Relaxed structures: CdSc2Se4

A second layer was laid on a sheet of CdSc2Se4, in different stackings. The atoms and the in-plane lattice relaxed, and the threefold axis kept the layers from sliding.

A sheet of CdSc2Se4, relaxed in PBE+D3(BJ) (VASP):
7
Lattice="4.1497 0 0 -2.0749 3.5938 0 0 0 23.1882" pbc="T T F"
Se 0 0 6.637
Sc 2.075 1.198 7.652
Se 2.075 1.198 10.119
Cd 0 0 11.594
Se 0 2.396 13.069
Sc 0 2.396 15.536
Se 0 0 16.551

A sheet of CdSc2Se4, two layers, parallel, Se over Sc, relaxed in PBE+D3(BJ) (VASP):
14
Lattice="4.1713 0 0 -2.0857 3.6125 0 0 0 35.6091" pbc="T T F"
Se 0 0 6.495
Sc 2.086 1.204 7.489
Se 2.086 1.204 9.956
Cd 0 0 11.421
Se 0 2.408 12.885
Sc 0 2.408 15.351
Se 0 0 16.309
Se 0 2.408 19.3
Sc 0 0 20.258
Se 0 0 22.724
Cd 0 2.408 24.188
Se 2.086 1.204 25.653
Sc 2.086 1.204 28.12
Se 0 2.408 29.114

A sheet of CdSc2Se4, two layers, parallel, Se over Se, relaxed in PBE+D3(BJ) (VASP):
14
Lattice="4.1455 0 0 -2.0727 3.5901 0 0 0 36.3091" pbc="T T F"
Se 0 0 6.348
Sc 2.073 1.197 7.367
Se 2.073 1.197 9.834
Cd 0 0 11.311
Se 0 2.393 12.786
Sc 0 2.393 15.252
Se 0 0 16.267
Se 0 0 20.042
Sc 2.073 1.197 21.057
Se 2.073 1.197 23.523
Cd 0 0 24.999
Se 0 2.393 26.475
Sc 0 2.393 28.942
Se 0 0 29.961

A sheet of CdSc2Se4, two layers, parallel, Se over a deeper Se, relaxed in PBE+D3(BJ) (VASP):
14
Lattice="4.1481 0 0 -2.074 3.5924 0 0 0 35.6091" pbc="T T F"
Se 0 0 6.318
Sc 2.074 1.197 7.335
Se 2.074 1.197 9.802
Cd 0 0 11.277
Se 0 2.395 12.75
Sc 0 2.395 15.215
Se 0 0 16.225
Se 2.074 1.197 19.384
Sc 0 2.395 20.394
Se 0 2.395 22.859
Cd 2.074 1.197 24.333
Se 0 0 25.807
Sc 0 0 28.274
Se 2.074 1.197 29.291

A sheet of CdSc2Se4, two layers, turned 180°, Se over Sc, relaxed in PBE+D3(BJ) (VASP):
14
Lattice="4.156 0 0 -2.078 3.5992 0 0 0 35.6091" pbc="T T F"
Se 0 0 6.384
Sc 2.078 1.2 7.392
Se 2.078 1.2 9.859
Cd 0 0 11.331
Se 0 2.399 12.802
Sc 0 2.399 15.268
Se 0 0 16.253
Se 0 2.399 19.343
Sc 2.078 1.2 20.344
Se 2.078 1.2 22.809
Cd 0 2.399 24.28
Se 0 0 25.752
Sc 0 0 28.219
Se 0 2.399 29.228
